Relaxed structures: AgAu2N

Biaxial strain was applied to AgAu2N in the (001) plane. Positive strain is tensile. The atoms and the rest of the lattice relaxed, so that the only stress is the imposed one.

AgAu2N (P4/mmm), -1% biaxial strain in the (001) plane, relaxed in PBEsol (VASP) (doubtful):
{"group": "P4/mmm", "cell": {"a": 4.144, "c": 4.359}, "sites": [["Ag", "1b", 0, 0, 0.5], ["Au", "2f", 0, 0.5, 0], ["N", "1a", 0, 0, 0]]}

AgAu2N (P4/mmm), -0.5% biaxial strain in the (001) plane, relaxed in PBEsol (VASP) (doubtful):
{"group": "P4/mmm", "cell": {"a": 4.165, "c": 4.345}, "sites": [["Ag", "1b", 0, 0, 0.5], ["Au", "2f", 0, 0.5, 0], ["N", "1a", 0, 0, 0]]}

AgAu2N (P4/mmm), +0.5% biaxial strain in the (001) plane, relaxed in PBEsol (VASP) (doubtful):
{"group": "P4/mmm", "cell": {"a": 4.207, "c": 4.317}, "sites": [["Ag", "1b", 0, 0, 0.5], ["Au", "2f", 0, 0.5, 0], ["N", "1a", 0, 0, 0]]}

AgAu2N (P4/mmm), +1% biaxial strain in the (001) plane, relaxed in PBEsol (VASP) (doubtful):
{"group": "P4/mmm", "cell": {"a": 4.228, "c": 4.304}, "sites": [["Ag", "1b", 0, 0, 0.5], ["Au", "2f", 0, 0.5, 0], ["N", "1a", 0, 0, 0]]}

AgAu2N (P4/mmm), +1% biaxial strain in the (001) plane, other dimensions held, relaxed in PBEsol (VASP) (doubtful):
{"group": "P4/mmm", "cell": {"a": 4.228, "c": 4.331}, "sites": [["Ag", "1b", 0, 0, 0.5], ["Au", "2f", 0, 0.5, 0], ["N", "1a", 0, 0, 0]]}
